Relaxed structures: HfTiN2Cl2

In HfTiN2Cl2, every Hf atom was replaced by Zr or Sn. Each began in the structure of HfTiN2Cl2, and the atoms and the lattice relaxed within its symmetry.

HfTiN2Cl2 (Pmm2), relaxed in LDA (SIESTA):
{"group": "Pmm2", "cell": {"a": 3.33, "b": 3.991, "c": 7.65}, "sites": [["Cl", "1a", 0, 0, 0.3563], ["Cl", "1d", 0.5, 0.5, 0.6599], ["Hf", "1c", 0.5, 0, 0.1079], ["N", "1a", 0, 0, 0.9436], ["N", "1d", 0.5, 0.5, 0.0376], ["Ti", "1b", 0, 0.5, 0.8946]]}

ZrTiN2Cl2 (Pmm2), relaxed in LDA (SIESTA):
{"group": "Pmm2", "cell": {"a": 3.358, "b": 3.995, "c": 7.686}, "sites": [["Cl", "1a", 0, 0, 0.3599], ["Cl", "1d", 0.5, 0.5, 0.6603], ["N", "1a", 0, 0, 0.9436], ["N", "1d", 0.5, 0.5, 0.0332], ["Ti", "1b", 0, 0.5, 0.8932], ["Zr", "1c", 0.5, 0, 0.1098]]}

SnTiN2Cl2 (Pmm2), relaxed in LDA (SIESTA):
{"group": "Pmm2", "cell": {"a": 3.384, "b": 3.959, "c": 7.709}, "sites": [["Cl", "1a", 0, 0, 0.3632], ["Cl", "1d", 0.5, 0.5, 0.6579], ["N", "1a", 0, 0, 0.932], ["N", "1d", 0.5, 0.5, 0.045], ["Sn", "1c", 0.5, 0, 0.1154], ["Ti", "1b", 0, 0.5, 0.8867]]}
